Relaxed structures: TiAuAl

In TiAuAl, one Al atom in 8 was replaced by Hg or Pb. All runs used one cell of 24 atoms, in which the atoms and the lattice relaxed.

TiAuAl (F-43m), relaxed in r2SCAN+rVV10:
{"group": "F-43m", "cell": {"a": 6.052}, "sites": [["Al", "4b", 0, 0, 0.5], ["Au", "4d", 0.25, 0.25, 0.75], ["Ti", "4a", 0, 0, 0]]}

Hg substituting for Al in TiAuAl (F-43m), 1 in 8, spin-polarized, relaxed in r2SCAN:
{"group": "F-43m", "cell": {"a": 12.195}, "sites": [["Al", "4c", 0.25, 0.25, 0.25], ["Al", "24f", 0, 0, 0.2484], ["Au", "16e", 0.12, 0.12, 0.62], ["Au", "16e", 0.1251, 0.1251, 0.1251], ["Hg", "4d", 0.25, 0.25, 0.75], ["Ti", "4a", 0, 0, 0], ["Ti", "4b", 0, 0, 0.5], ["Ti", "24g", 0.0004, 0.25, 0.75]]}

Hg substituting for Al in TiAuAl (F-43m), 1 in 8, spin-polarized, relaxed in PBEsol:
{"group": "F-43m", "cell": {"a": 12.134}, "sites": [["Al", "4c", 0.25, 0.25, 0.25], ["Al", "24f", 0, 0, 0.2484], ["Au", "16e", 0.1201, 0.1201, 0.6201], ["Au", "16e", 0.1251, 0.1251, 0.1251], ["Hg", "4d", 0.25, 0.25, 0.75], ["Ti", "4a", 0, 0, 0], ["Ti", "4b", 0, 0, 0.5], ["Ti", "24g", 0.0006, 0.25, 0.75]]}

Hg substituting for Al in TiAuAl (F-43m), 1 in 8, spin-polarized, relaxed in r2SCAN+rVV10:
{"group": "F-43m", "cell": {"a": 12.16}, "sites": [["Al", "4c", 0.25, 0.25, 0.25], ["Al", "24f", 0, 0, 0.2484], ["Au", "16e", 0.12, 0.12, 0.62], ["Au", "16e", 0.1251, 0.1251, 0.1251], ["Hg", "4d", 0.25, 0.25, 0.75], ["Ti", "4a", 0, 0, 0], ["Ti", "4b", 0, 0, 0.5], ["Ti", "24g", 0.0005, 0.25, 0.75]]}

Pb substituting for Al in TiAuAl (F-43m), 1 in 8, relaxed in r2SCAN:
{"group": "F-43m", "cell": {"a": 12.23}, "sites": [["Al", "4c", 0.25, 0.25, 0.25], ["Al", "24f", 0, 0, 0.2486], ["Au", "16e", 0.1197, 0.1197, 0.6197], ["Au", "16e", 0.1251, 0.1251, 0.1251], ["Pb", "4d", 0.25, 0.25, 0.75], ["Ti", "4a", 0, 0, 0], ["Ti", "4b", 0, 0, 0.5], ["Ti", "24g", 0.0026, 0.25, 0.25]]}

Pb substituting for Al in TiAuAl (F-43m), 1 in 8, relaxed in PBEsol:
{"group": "F-43m", "cell": {"a": 12.169}, "sites": [["Al", "4c", 0.25, 0.25, 0.25], ["Al", "24f", 0, 0, 0.2485], ["Au", "16e", 0.1198, 0.1198, 0.6198], ["Au", "16e", 0.1251, 0.1251, 0.1251], ["Pb", "4d", 0.25, 0.25, 0.75], ["Ti", "4a", 0, 0, 0], ["Ti", "4b", 0, 0, 0.5], ["Ti", "24g", 0.0024, 0.25, 0.25]]}

Pb substituting for Al in TiAuAl (F-43m), 1 in 8, relaxed in r2SCAN+rVV10:
{"group": "F-43m", "cell": {"a": 12.195}, "sites": [["Al", "4c", 0.25, 0.25, 0.25], ["Al", "24f", 0, 0, 0.2486], ["Au", "16e", 0.1198, 0.1198, 0.6198], ["Au", "16e", 0.1251, 0.1251, 0.1251], ["Pb", "4d", 0.25, 0.25, 0.75], ["Ti", "4a", 0, 0, 0], ["Ti", "4b", 0, 0, 0.5], ["Ti", "24g", 0.0025, 0.25, 0.25]]}
